Relaxed structures: Pb2HfTiO6

In Pb2HfTiO6, every Ti atom was replaced by Zr, Nb or Sn. Each began in the structure of Pb2HfTiO6, and the atoms and the lattice relaxed within its symmetry.

Pb2HfNbO6 (Pmm2), unstable to distortion according to a learned potential, relaxed in PBEsol:
{"group": "Pmm2", "cell": {"a": 4.087, "b": 8.193, "c": 4.096}, "sites": [["Hf", "1a", 0, 0, 0.9219], ["Nb", "1b", 0, 0.5, 0.9222], ["O", "1a", 0, 0, 0.4376], ["O", "1b", 0, 0.5, 0.438], ["O", "1c", 0.5, 0, 0.9783], ["O", "1d", 0.5, 0.5, 0.9404], ["O", "2g", 0, 0.2538, 0.9639], ["Pb", "2h", 0.5, 0.2498, 0.3569]]}

Pb2HfZrO6 (Pmm2), held on the lattice of Pb2HfTiO6, relaxed in PBEsol:
{"group": "Pmm2", "cell": {"a": 4.013, "b": 7.93, "c": 4.213}, "sites": [["Hf", "1a", 0, 0, 0.8961], ["O", "1a", 0, 0, 0.4311], ["O", "1b", 0, 0.5, 0.4298], ["O", "1c", 0.5, 0, 0.9757], ["O", "1d", 0.5, 0.5, 0.9822], ["O", "2g", 0, 0.2492, 0.9862], ["Pb", "2h", 0.5, 0.2495, 0.3492], ["Zr", "1b", 0, 0.5, 0.8942]]}
